Computed properties of CdGePBi (R3m)

CdGePBi was built from CdGePAs (R3m; itself made from InAs by substitution) by replacing As by Bi.

Method
We optimised the atoms and lattice with plane-wave PBEsol, keeping the symmetry. For comparison we relaxed it with the machine-learned potential SevenNet-l3i5 and r2SCAN.

Computing times, on virtual CPUs of a shared Intel Xeon (Granite Rapids) server
Method | k-points | One run
PBEsol | 10×10×10 | 73 s on 1 CPU
r2SCAN | 10×10×10 | 91 s on 1 CPU
SevenNet-l3i5 | n/a | under 1 s on 1 CPU
One run is the wall time to compute the 4-atom cell from scratch, at fixed geometry with those k-points, plus any analysis of its bands, orbitals and charges, which differs between methods.

An atom moved by 0.8 Å as the cell relaxed, so its bonds may not be those that it was built with. The cell's proportions changed by 63% as it relaxed. A machine-learned potential finds that this structure, once disturbed, distorts and gains at least 28 meV per atom. The density of states is a broadened average over interpolated bands, and can be 20% or more from the value at the Fermi level itself. The formation energy's elemental references include orthorhombic P. The Fermi velocity is from interpolated bands, which at times puts it 10 to 20% too low.

Structure
The crystal is trigonal (R3m). Its primitive cell in extended XYZ format, in Å:
4
Lattice="-3.4882 0 0 1.7441 -3.0209 0 1.7441 1.007 9.381" pbc="T T T"
P 0 0 0.095
Ge 1.744 -1.007 8.319
Bi 1.744 -1.007 5.32
Cd 0 0 2.683

Stability
At 0 K, PBEsol finds no imaginary vibration at the zone centre, though SevenNet-l3i5 finds a vibration that is very soft or unstable. In PBEsol it is unstable against its elements.

Properties
Property | PBEsol | SevenNet-l3i5 | r2SCAN
Formation energy (eV/atom) | 0.081 | 0.034 | 0.096
Volume per atom (Å³) | 24.71 | 26.32 | 25.65
Density of states at E_F (states/eV per atom) | 0.31 | n/a | 0.24
Highest phonon at Γ (cm⁻¹) | 386 | 362 | n/a
Mean Fermi velocity (10⁵ m/s) | 8.8 | n/a | 9.6

It has no band gap in PBEsol. With 13×13×13 k-points in place of 10×10×10, PBEsol gives a density of states at E_F of 0.35 states/eV per atom.